Relaxed structures: RuRhPt2Al4

Films of RuRhPt2Al4 with (110) faces were cut to different thicknesses. Each has the bulk's composition, and bare surfaces. The in-plane lattice was held at the bulk's, and all atoms relaxed.

The (110) surface of RuRhPt2Al4 (P4mm), 4.3 Å film, relaxed in r2SCAN:
16
Lattice="11.664 0 0 0 4.3463 0 0 0 15.1702" pbc="T T F"
Pt 1.486 0 6.48
Pt 4.356 0 6.509
Ru 10.222 0 6.532
Al 2.905 2.173 6.507
Al 5.856 2.173 6.533
Rh 7.259 0 6.569
Al 8.767 2.173 6.587
Al 11.637 2.173 6.559
Al 5.856 0 8.637
Al 8.767 0 8.583
Al 11.637 0 8.611
Rh 7.259 2.173 8.602
Ru 10.222 2.173 8.638
Al 2.905 0 8.663
Pt 1.486 2.173 8.69
Pt 4.356 2.173 8.661

The (110) surface of RuRhPt2Al4 (P4mm), 4.3 Å film, relaxed in PBEsol:
16
Lattice="11.6277 0 0 0 4.3408 0 0 0 15.1702" pbc="T T F"
Pt 1.478 0 6.504
Pt 4.343 0 6.533
Ru 10.191 0 6.55
Al 2.896 2.17 6.478
Al 5.842 2.17 6.508
Al 11.594 2.17 6.522
Rh 7.241 0 6.583
Al 8.741 2.17 6.557
Al 8.741 0 8.613
Al 11.594 0 8.649
Pt 4.343 2.17 8.637
Rh 7.241 2.17 8.587
Ru 10.191 2.17 8.62
Al 2.896 0 8.692
Al 5.842 0 8.662
Pt 1.478 2.17 8.666

The (110) surface of RuRhPt2Al4 (P4mm), 6.5 Å film, relaxed in r2SCAN:
24
Lattice="11.664 0 0 0 4.3463 0 0 0 17.3404" pbc="T T F"
Al 2.919 2.173 6.358
Al 5.877 2.173 6.456
Al 11.6 2.173 6.504
Pt 1.486 0 6.598
Pt 4.363 0 6.602
Rh 7.266 0 6.642
Ru 10.212 0 6.585
Al 8.766 2.173 6.571
Al 2.913 0 8.67
Al 5.894 0 8.67
Al 8.783 0 8.67
Al 11.567 0 8.67
Pt 1.496 2.173 8.67
Pt 4.356 2.173 8.67
Rh 7.252 2.173 8.67
Ru 10.222 2.173 8.67
Pt 1.486 0 10.742
Pt 4.363 0 10.738
Rh 7.266 0 10.699
Ru 10.212 0 10.755
Al 8.766 2.173 10.769
Al 11.6 2.173 10.836
Al 5.877 2.173 10.885
Al 2.919 2.173 10.982

The (110) surface of RuRhPt2Al4 (P4mm), 6.5 Å film, relaxed in PBEsol:
24
Lattice="11.6277 0 0 0 4.3408 0 0 0 17.3404" pbc="T T F"
Al 2.909 2.17 6.357
Al 5.866 2.17 6.449
Al 11.56 2.17 6.496
Pt 1.478 0 6.603
Pt 4.351 0 6.606
Rh 7.247 0 6.645
Ru 10.179 0 6.596
Al 8.737 2.17 6.563
Al 2.905 0 8.67
Al 5.875 0 8.67
Al 8.749 0 8.67
Al 11.538 0 8.67
Pt 1.493 2.17 8.67
Pt 4.344 2.17 8.67
Rh 7.226 2.17 8.67
Ru 10.191 2.17 8.67
Pt 1.478 0 10.738
Pt 4.351 0 10.735
Rh 7.247 0 10.695
Ru 10.179 0 10.745
Al 8.737 2.17 10.778
Al 11.56 2.17 10.845
Al 5.866 2.17 10.892
Al 2.909 2.17 10.984

The (110) surface of RuRhPt2Al4 (P4mm), 8.7 Å film, relaxed in r2SCAN:
32
Lattice="11.664 0 0 0 4.3463 0 0 0 19.5107" pbc="T T F"
Al 2.898 2.173 6.407
Al 5.888 2.173 6.473
Al 11.598 2.173 6.509
Pt 1.474 0 6.551
Pt 4.382 0 6.575
Rh 7.262 0 6.644
Ru 10.212 0 6.562
Al 8.778 2.173 6.594
Al 2.9 0 8.589
Al 5.901 0 8.639
Al 11.553 0 8.622
Al 8.803 0 8.657
Pt 4.361 2.173 8.745
Rh 7.265 2.173 8.738
Ru 10.22 2.173 8.72
Pt 1.481 2.173 8.75
Pt 1.481 0 10.76
Pt 4.361 0 10.765
Rh 7.265 0 10.773
Ru 10.22 0 10.79
Al 2.9 2.173 10.921
Al 5.901 2.173 10.871
Al 8.803 2.173 10.854
Al 11.553 2.173 10.889
Al 8.778 0 12.917
Pt 4.382 2.173 12.935
Rh 7.262 2.173 12.866
Ru 10.212 2.173 12.948
Al 5.888 0 13.038
Al 11.598 0 13.001
Pt 1.474 2.173 12.96
Al 2.898 0 13.103

The (110) surface of RuRhPt2Al4 (P4mm), 8.7 Å film, relaxed in PBEsol:
32
Lattice="11.6277 0 0 0 4.3408 0 0 0 19.5107" pbc="T T F"
Al 2.891 2.17 6.398
Al 5.877 2.17 6.459
Al 11.558 2.17 6.497
Pt 1.465 0 6.561
Pt 4.37 0 6.582
Ru 10.18 0 6.576
Al 8.748 2.17 6.581
Rh 7.244 0 6.653
Al 2.892 0 8.598
Al 5.883 0 8.647
Al 11.52 0 8.632
Al 8.77 0 8.666
Pt 1.475 2.17 8.747
Pt 4.348 2.17 8.74
Rh 7.241 2.17 8.736
Ru 10.187 2.17 8.722
Pt 1.475 0 10.764
Pt 4.348 0 10.77
Rh 7.241 0 10.775
Ru 10.187 0 10.788
Al 8.77 2.17 10.844
Al 2.892 2.17 10.912
Al 5.883 2.17 10.863
Al 11.52 2.17 10.878
Al 8.748 0 12.93
Pt 1.465 2.17 12.95
Pt 4.37 2.17 12.929
Rh 7.244 2.17 12.858
Ru 10.18 2.17 12.935
Al 11.558 0 13.013
Al 2.891 0 13.112
Al 5.877 0 13.051

The (110) surface of RuRhPt2Al4 (P4mm), 10.9 Å film, relaxed in r2SCAN:
40
Lattice="11.664 0 0 0 4.3463 0 0 0 21.6809" pbc="T T F"
Al 2.91 2.173 6.379
Al 5.887 2.173 6.449
Pt 1.467 0 6.544
Al 11.601 2.173 6.489
Pt 4.386 0 6.557
Ru 10.209 0 6.579
Al 8.764 2.173 6.584
Rh 7.267 0 6.669
Al 2.9 0 8.598
Al 11.559 0 8.643
Al 5.892 0 8.658
Al 8.803 0 8.683
Pt 1.486 2.173 8.727
Pt 4.36 2.173 8.718
Rh 7.262 2.173 8.747
Ru 10.223 2.173 8.708
Pt 1.478 0 10.84
Pt 4.364 0 10.84
Rh 7.265 0 10.84
Ru 10.216 0 10.84
Al 2.911 2.173 10.84
Al 5.896 2.173 10.84
Al 8.808 2.173 10.84
Al 11.551 2.173 10.84
Rh 7.262 2.173 12.934
Al 5.892 0 13.023
Al 8.803 0 12.998
Al 11.559 0 13.037
Pt 1.486 2.173 12.954
Pt 4.36 2.173 12.962
Ru 10.223 2.173 12.973
Al 2.9 0 13.083
Rh 7.267 0 15.012
Pt 1.467 0 15.137
Pt 4.386 0 15.124
Ru 10.209 0 15.102
Al 8.764 2.173 15.096
Al 5.887 2.173 15.232
Al 11.601 2.173 15.192
Al 2.91 2.173 15.302

The (110) surface of RuRhPt2Al4 (P4mm), 10.9 Å film, relaxed in PBEsol:
40
Lattice="11.6277 0 0 0 4.3408 0 0 0 21.6809" pbc="T T F"
Al 2.902 2.17 6.371
Al 5.877 2.17 6.441
Al 11.559 2.17 6.48
Pt 1.459 0 6.554
Pt 4.374 0 6.565
Ru 10.176 0 6.593
Al 8.735 2.17 6.574
Rh 7.249 0 6.68
Al 2.893 0 8.605
Al 5.874 0 8.665
Al 8.77 0 8.692
Al 11.527 0 8.653
Pt 1.481 2.17 8.723
Pt 4.347 2.17 8.714
Rh 7.238 2.17 8.75
Ru 10.191 2.17 8.712
Pt 1.473 0 10.84
Pt 4.348 0 10.84
Rh 7.243 0 10.84
Ru 10.184 0 10.84
Al 2.902 2.17 10.84
Al 5.878 2.17 10.84
Al 8.776 2.17 10.84
Al 11.517 2.17 10.84
Rh 7.238 2.17 12.931
Al 5.874 0 13.016
Al 8.77 0 12.989
Al 11.527 0 13.028
Pt 1.481 2.17 12.958
Pt 4.347 2.17 12.967
Ru 10.191 2.17 12.969
Al 2.893 0 13.076
Rh 7.249 0 15.001
Pt 1.459 0 15.127
Pt 4.374 0 15.116
Ru 10.176 0 15.088
Al 8.735 2.17 15.107
Al 5.877 2.17 15.24
Al 11.559 2.17 15.201
Al 2.902 2.17 15.31
